Relaxed structures: Ti3Ga2N

One point defect at a time was put into Ti3Ga2N: N vacancy; Ti vacancy; Ga vacancy. The perfect cell has 24 atoms. Its lattice was held, and the atoms relaxed.

Ti3Ga2N (P4132), relaxed in r2SCAN+SOC:
{"group": "P4_132", "cell": {"a": 6.835}, "sites": [["Ga", "8c", 0.0708, 0.0708, 0.0708], ["N", "4a", 0.125, 0.625, 0.875], ["Ti", "12d", 0.0403, 0.875, 0.7097]]}

A neutral N vacancy in Ti3Ga2N (P4132), 24-atom cell, relaxed in r2SCAN:
{"group": "R32", "cell": {"a": 9.666, "c": 11.838}, "sites": [["Ga", "6c", 0, 0, 0.3007], ["Ga", "18f", 0.0417, 0.5896, 0.3973], ["N", "9e", 0, 0.2484, 0.5], ["Ti", "9d", 0, 0.4201, 0], ["Ti", "9e", 0, 0.8353, 0.5], ["Ti", "18f", 0.055, 0.1984, 0.1133]]}

A neutral N vacancy in Ti3Ga2N (P4132), 24-atom cell, relaxed in PBEsol:
{"group": "R32", "cell": {"a": 9.598, "c": 11.756}, "sites": [["Ga", "6c", 0, 0, 0.3018], ["Ga", "18f", 0.0413, 0.5884, 0.3969], ["N", "9e", 0, 0.2484, 0.5], ["Ti", "9d", 0, 0.4203, 0], ["Ti", "9e", 0, 0.8349, 0.5], ["Ti", "18f", 0.0547, 0.1982, 0.1136]]}

A neutral N vacancy in Ti3Ga2N (P4132), 24-atom cell, relaxed in r2SCAN+SOC:
{"group": "R32", "cell": {"a": 9.666, "c": 11.838}, "sites": [["Ga", "6c", 0, 0, 0.3007], ["Ga", "18f", 0.0417, 0.5896, 0.3973], ["N", "9e", 0, 0.2484, 0.5], ["Ti", "9d", 0, 0.4201, 0], ["Ti", "9e", 0, 0.8353, 0.5], ["Ti", "18f", 0.055, 0.1984, 0.1133]]}

A neutral Ti vacancy in Ti3Ga2N (P4132), 24-atom cell, relaxed in r2SCAN:
23
Lattice="6.8346 0 0 0 6.8346 0 0 0 6.8346" pbc="T T T"
Ti 6.012 4.852 0.268
Ga 0.502 0.478 0.48
Ti 1.454 3.112 0.91
N 4.272 5.995 0.869
Ga 5.604 2.216 1.184
Ti 3.101 0.853 1.518
Ti 3.72 4.339 1.983
Ga 1.207 5.606 2.187
N 2.701 2.615 2.504
Ti 5.442 6.644 2.562
Ga 6.347 3.89 2.928
Ti 4.272 1.998 3.707
Ga 2.939 6.31 3.924
Ti 1.964 3.627 4.209
N 5.843 0.795 4.323
Ga 4.647 4.642 4.645
Ti 0.254 6.036 4.82
Ti 6.579 2.501 5.336
Ga 2.196 1.22 5.599
Ti 4.824 0.274 6.048
N 0.854 4.251 5.96
Ga 3.897 2.937 6.35
Ti 2.531 5.394 6.561

A neutral Ti vacancy in Ti3Ga2N (P4132), 24-atom cell, relaxed in PBEsol:
23
Lattice="6.7871 0 0 0 6.7871 0 0 0 6.7871" pbc="T T T"
Ti 5.969 4.818 0.267
Ga 0.489 0.469 0.467
Ti 1.441 3.086 0.903
N 4.242 5.951 0.86
Ga 5.555 2.194 1.188
Ti 3.08 0.845 1.501
Ti 3.694 4.311 1.975
Ga 1.208 5.557 2.166
N 2.674 2.585 2.494
Ti 5.404 6.592 2.542
Ga 6.311 3.852 2.914
Ti 4.242 1.989 3.686
Ga 2.929 6.279 3.891
Ti 1.953 3.606 4.184
N 5.81 0.797 4.281
Ga 4.624 4.618 4.62
Ti 0.256 5.993 4.783
Ti 6.53 2.487 5.303
Ga 2.173 1.217 5.549
N 0.848 4.219 5.915
Ti 4.79 0.278 6.008
Ga 3.86 2.923 6.315
Ti 2.514 5.357 6.515

A neutral Ti vacancy in Ti3Ga2N (P4132), 24-atom cell, relaxed in r2SCAN+SOC:
23
Lattice="6.8346 0 0 0 6.8346 0 0 0 6.8346" pbc="T T T"
Ti 6.012 4.852 0.268
Ga 0.502 0.478 0.48
Ti 1.454 3.111 0.911
N 4.272 5.995 0.869
Ga 5.604 2.216 1.184
Ti 3.101 0.852 1.518
Ti 3.719 4.34 1.983
Ga 1.207 5.606 2.187
N 2.701 2.614 2.504
Ti 5.442 6.644 2.561
Ga 6.347 3.89 2.928
Ti 4.272 1.998 3.707
Ga 2.939 6.31 3.924
Ti 1.964 3.627 4.209
N 5.842 0.795 4.323
Ga 4.647 4.642 4.645
Ti 0.254 6.036 4.82
Ti 6.579 2.5 5.336
Ga 2.196 1.22 5.599
Ti 4.824 0.275 6.049
N 0.854 4.251 5.96
Ga 3.896 2.937 6.351
Ti 2.531 5.394 6.56

A neutral Ga vacancy in Ti3Ga2N (P4132), 24-atom cell, relaxed in r2SCAN:
{"group": "R3", "cell": {"a": 9.666, "c": 11.838}, "sites": [["Ga", "3a", 0, 0, 0.6779], ["Ga", "9b", 0.066, 0.5998, 0.7727], ["Ga", "9b", 0.1167, 0.7379, 0.3089], ["N", "3a", 0, 0, 0.3705], ["N", "9b", 0.0882, 0.4205, 0.5459], ["Ti", "9b", 0.0058, 0.4179, 0.3769], ["Ti", "9b", 0.055, 0.1941, 0.4848], ["Ti", "9b", 0.168, 0.6695, 0.539], ["Ti", "9b", 0.1897, 0.4674, 0.9325]]}

A neutral Ga vacancy in Ti3Ga2N (P4132), 24-atom cell, relaxed in PBEsol:
{"group": "R3", "cell": {"a": 9.598, "c": 11.756}, "sites": [["Ga", "3a", 0, 0, 0.679], ["Ga", "9b", 0.0672, 0.8033, 0.1049], ["Ga", "9b", 0.1162, 0.7389, 0.309], ["N", "3a", 0, 0, 0.3726], ["N", "9b", 0.0872, 0.4199, 0.5454], ["Ti", "9b", 0.0054, 0.418, 0.3766], ["Ti", "9b", 0.055, 0.1945, 0.4853], ["Ti", "9b", 0.1678, 0.6693, 0.5389], ["Ti", "9b", 0.1904, 0.4682, 0.9328]]}

A neutral Ga vacancy in Ti3Ga2N (P4132), 24-atom cell, relaxed in r2SCAN+SOC:
{"group": "R3", "cell": {"a": 9.666, "c": 11.838}, "sites": [["Ga", "3a", 0, 0, 0.6779], ["Ga", "9b", 0.0661, 0.5998, 0.7727], ["Ga", "9b", 0.1167, 0.7379, 0.3089], ["N", "3a", 0, 0, 0.3705], ["N", "9b", 0.0882, 0.4205, 0.5459], ["Ti", "9b", 0.0057, 0.4179, 0.3768], ["Ti", "9b", 0.055, 0.1941, 0.4848], ["Ti", "9b", 0.168, 0.6694, 0.539], ["Ti", "9b", 0.1897, 0.4674, 0.9325]]}
